Nd2Co4Sn2Ge3 (Cmcm)

The starting structure is that of Ba2Ir4Ge5 (Cmcm), with Ba replaced by Nd, Ir replaced by Co, and the Ge on one of its sites replaced by Sn.

VASP relaxed the atoms and the lattice in PBE, with PBE PAW potentials (Co, Ge_d, Sn_d, Nd_3), a 520 eV cutoff, Gaussian smearing of 0.1 eV and 5×5×2 k-points along the computed cell's own vectors. The spins are collinear and spin–orbit coupling is left out, so no moment has an orbital part. An atom's moment is the part within a sphere round it, so the atoms' moments needn't add up to the cell's. In a test, a search of spin orders like the one below ended with antiparallel spins for three in four known antiferromagnets, and with parallel ones for seven in eight ferromagnets.

Computing times, on virtual CPUs of a shared server
Method | k-points | Work | Runs | Total CPU time
PBE (VASP) | 5×5×2 | 1 cell of 22 atoms, relaxed | 6 | 16 h
A total includes any relaxation, mostly from another method's geometry, and further runs for band edges, spin states, other properties or references, whose cells and meshes can differ.

A machine-learned potential finds that the relaxed structure, once disturbed, distorts and gains about 9 meV per atom or more. The 4f electrons of Nd are frozen in the core, as in Nd³⁺, so no computed moment includes theirs. By Hund's rules the free ion has 3.27 μB, from spin and orbit together, and a crystal's field can lower that. The PBE formation energy is against the pure elements, each relaxed by the same method, and has no fitted corrections. In a test on known compounds, such values lay typically 0.05 eV per atom from measured enthalpies, and over 0.18 in one case of ten. It doesn't show whether the crystal is stable against other compounds.

The crystal is orthorhombic (Cmcm). Its 22-atom cell in fractional coordinates:
a, b, c = 6.339, 6.339, 11.481 Å; α, β, γ = 90°, 90°, 62.7°
Co 0.7745 0.4703 0.25
Co 0.4703 0.7745 0.75
Co 0.2255 0.5297 0.75
Co 0.5297 0.2255 0.25
Co 0.3081 0.6919 0.3548
Co 0.6919 0.3081 0.6452
Co 0.3081 0.6919 0.1452
Co 0.6919 0.3081 0.8548
Ge 0.1182 0.4966 0.25
Ge 0.4966 0.1182 0.75
Ge 0.8818 0.5034 0.75
Ge 0.5034 0.8818 0.25
Ge 0.9893 0.0107 0.25
Ge 0.0107 0.9893 0.75
Sn 0.6896 0.3104 0.4323
Sn 0.3104 0.6896 0.5677
Sn 0.6896 0.3104 0.0677
Sn 0.3104 0.6896 0.9323
Nd 0.2213 0.2213 0.5
Nd 0.2213 0.2213 0
Nd 0.7787 0.7787 0.5
Nd 0.7787 0.7787 0

Spin moments in μB, without the 4f electrons of Nd, in the same order of atoms:
PBE: 0.18 0.18 0.18 0.18 0.17 0.17 0.17 0.17 −0.01 −0.01 −0.01 −0.01 0.00 0.00 −0.01 −0.01 −0.01 −0.01 0.05 0.05 0.05 0.05

Property | Method and value
Net spin moment of the 22-atom cell, without the 4f electrons of Nd | PBE gives 1.65 μB
Formation energy | PBE gives −0.327 eV/atom
Volume | PBE gives 18.63 Å³ per atom

In PBE the state given has parallel spins, and no gap or one of under 0.1 eV. Its spins started with sizes of 2.5 μB on Co. The crystal was first relaxed from a start with parallel spins, and two other patterns of signs were then tried at that geometry. The first state is the one given. The nearest other had no atom with a moment of 0.1 μB or more, with a net moment of 0.00 μB for this cell, and lay within 1 meV per atom of Co of it, above or below. So small a difference leaves the true order open. The relaxation kept the symmetry of the atoms and their starting spins. Any distortions of under 0.02 Å were then averaged out.